Relaxed structures: NbCo6Ge3Si3

Shear strain was applied to NbCo6Ge3Si3 between [0001] and [1-100]. The strain is the decrease of the right angle between them, in hundredths of a radian. Only the atoms relaxed in the strained cells.

NbCo6Ge3Si3 (P6mm), +1.5% shear strain between [0001] and [1-100], relaxed in PBEsol (VASP):
{"group": "Cm", "cell": {"a": 8.462, "b": 4.885, "c": 7.547, "beta": 90.86}, "sites": [["Co", "2a", 0.0005, 0.5, 0.7444], ["Co", "2a", 0.4995, 0, 0.258], ["Co", "4b", 0.2493, 0.2498, 0.2579], ["Co", "4b", 0.2508, 0.2503, 0.7445], ["Ge", "2a", 0.0006, 0, 0.6557], ["Ge", "2a", 0.1666, 0.5, 0.0009], ["Ge", "2a", 0.3333, 0, 0.0009], ["Nb", "2a", 0.4999, 0.5, 0.0001], ["Si", "2a", 0.1667, 0.5, 0.5005], ["Si", "2a", 0.3332, 0, 0.5005], ["Si", "2a", 0.4994, 0.5, 0.3343]]}

NbCo6Ge3Si3 (P6mm), +3% shear strain between [0001] and [1-100], relaxed in PBEsol (VASP):
{"group": "Cm", "cell": {"a": 8.463, "b": 4.885, "c": 7.547, "beta": 91.72}, "sites": [["Co", "2a", 0.001, 0.5, 0.7443], ["Co", "2a", 0.4989, 0, 0.2581], ["Co", "4b", 0.2486, 0.2497, 0.258], ["Co", "4b", 0.2516, 0.2506, 0.7444], ["Ge", "2a", 0.0012, 0, 0.6557], ["Ge", "2a", 0.1667, 0.5, 0.0009], ["Ge", "2a", 0.3332, 0, 0.0009], ["Nb", "2a", 0.4998, 0.5, 0.0001], ["Si", "2a", 0.1667, 0.5, 0.5005], ["Si", "2a", 0.3331, 0, 0.5005], ["Si", "2a", 0.4989, 0.5, 0.3343]]}

NbCo6Ge3Si3 (P6mm), +4.5% shear strain between [0001] and [1-100], relaxed in PBEsol (VASP):
{"group": "Cm", "cell": {"a": 8.464, "b": 4.885, "c": 7.548, "beta": 92.58}, "sites": [["Co", "2a", 0.0016, 0.5, 0.7441], ["Co", "2a", 0.4983, 0, 0.2582], ["Co", "4b", 0.2478, 0.2495, 0.2581], ["Co", "4b", 0.2525, 0.2509, 0.7444], ["Ge", "2a", 0.0018, 0, 0.6557], ["Ge", "2a", 0.1668, 0.5, 0.0009], ["Ge", "2a", 0.333, 0, 0.0009], ["Nb", "2a", 0.4997, 0.5, 0.0001], ["Si", "2a", 0.1668, 0.5, 0.5005], ["Si", "2a", 0.333, 0, 0.5005], ["Si", "2a", 0.4984, 0.5, 0.3342]]}
